Relaxed structures: F

Hydrostatic pressure was applied to F. The atoms and the lattice relaxed at each pressure.

F (R-3m), relaxed in HSE06+D3 (VASP) (doubtful: two programs disagree under rVV10):
{"group": "R-3m", "cell": {"a": 3.194, "c": 10.974}, "sites": [["F", "6c", 0, 0, 0.4367]]}

F (R-3m), relaxed in rVV10 (our DFT code) (doubtful: two programs disagree under rVV10):
{"group": "R-3m", "cell": {"a": 3.086, "c": 10.326}, "sites": [["F", "6c", 0, 0, 0.0696]]}

F (R-3m), relaxed in vdW-DF2 (VASP):
{"group": "R-3m", "cell": {"a": 3.038, "c": 10.38}, "sites": [["F", "6c", 0, 0, 0.4291]]}

F (R-3m), relaxed in LDA (SIESTA):
{"group": "R-3m", "cell": {"a": 2.796, "c": 9.731}, "sites": [["F", "6c", 0, 0, 0.4271]]}

F (R-3m), at 2 GPa, relaxed in HSE06+D3 (VASP) (doubtful: two programs disagree under rVV10):
{"group": "R-3m", "cell": {"a": 2.96, "c": 10.472}, "sites": [["F", "6c", 0, 0, 0.4337]]}

F (R-3m), at 2 GPa, relaxed in rVV10 (our DFT code) (doubtful: two programs disagree under rVV10):
{"group": "R-3m", "cell": {"a": 2.905, "c": 10.101}, "sites": [["F", "6c", 0, 0, 0.4288]]}

F (R-3m), at 2 GPa, relaxed in r2SCAN+D3(BJ) (our DFT code) (doubtful: two programs disagree under rVV10):
{"group": "R-3m", "cell": {"a": 2.887, "c": 10.195}, "sites": [["F", "6c", 0, 0, 0.0686]]}

F (R-3m), at 2 GPa, relaxed in vdW-DF2 (VASP):
{"group": "R-3m", "cell": {"a": 2.904, "c": 10.205}, "sites": [["F", "6c", 0, 0, 0.4279]]}

F (R-3m), at 2 GPa, relaxed in LDA (SIESTA):
{"group": "R-3m", "cell": {"a": 2.727, "c": 9.639}, "sites": [["F", "6c", 0, 0, 0.4265]]}

F (R-3m), at 4 GPa, relaxed in HSE06+D3 (VASP) (doubtful: two programs disagree under rVV10):
{"group": "R-3m", "cell": {"a": 2.86, "c": 10.237}, "sites": [["F", "6c", 0, 0, 0.0677]]}

F (R-3m), at 4 GPa, relaxed in rVV10 (our DFT code) (doubtful: two programs disagree under rVV10):
{"group": "R-3m", "cell": {"a": 2.82, "c": 9.976}, "sites": [["F", "6c", 0, 0, 0.428]]}

F (R-3m), at 4 GPa, relaxed in r2SCAN+D3(BJ) (our DFT code) (doubtful: two programs disagree under rVV10):
{"group": "R-3m", "cell": {"a": 2.798, "c": 10.035}, "sites": [["F", "6c", 0, 0, 0.4304]]}

F (R-3m), at 4 GPa, relaxed in vdW-DF2 (VASP):
{"group": "R-3m", "cell": {"a": 2.826, "c": 10.098}, "sites": [["F", "6c", 0, 0, 0.0729]]}

F (R-3m), at 4 GPa, relaxed in LDA (SIESTA):
{"group": "R-3m", "cell": {"a": 2.68, "c": 9.575}, "sites": [["F", "6c", 0, 0, 0.074]]}

F (R-3m), at 6 GPa, relaxed in rVV10 (our DFT code) (doubtful: two programs disagree under rVV10):
{"group": "R-3m", "cell": {"a": 2.761, "c": 9.883}, "sites": [["F", "6c", 0, 0, 0.4273]]}

F (R-3m), at 6 GPa, relaxed in vdW-DF2 (VASP):
{"group": "R-3m", "cell": {"a": 2.771, "c": 10.01}, "sites": [["F", "6c", 0, 0, 0.4265]]}

F (R-3m), at 6 GPa, relaxed in LDA (SIESTA):
{"group": "R-3m", "cell": {"a": 2.642, "c": 9.515}, "sites": [["F", "6c", 0, 0, 0.4256]]}

F (R-3m), at 8 GPa, relaxed in HSE06+D3 (VASP) (doubtful: two programs disagree under rVV10):
{"group": "R-3m", "cell": {"a": 2.734, "c": 9.986}, "sites": [["F", "6c", 0, 0, 0.4307]]}

F (R-3m), at 8 GPa, relaxed in rVV10 (our DFT code) (doubtful: two programs disagree under rVV10):
{"group": "R-3m", "cell": {"a": 2.716, "c": 9.81}, "sites": [["F", "6c", 0, 0, 0.0732]]}

F (R-3m), at 8 GPa, relaxed in r2SCAN+D3(BJ) (our DFT code) (doubtful: two programs disagree under rVV10):
{"group": "R-3m", "cell": {"a": 2.693, "c": 9.839}, "sites": [["F", "6c", 0, 0, 0.4291]]}

F (R-3m), at 8 GPa, relaxed in vdW-DF2 (VASP):
{"group": "R-3m", "cell": {"a": 2.728, "c": 9.939}, "sites": [["F", "6c", 0, 0, 0.4261]]}

F (R-3m), at 8 GPa, relaxed in LDA (SIESTA):
{"group": "R-3m", "cell": {"a": 2.612, "c": 9.469}, "sites": [["F", "6c", 0, 0, 0.4252]]}
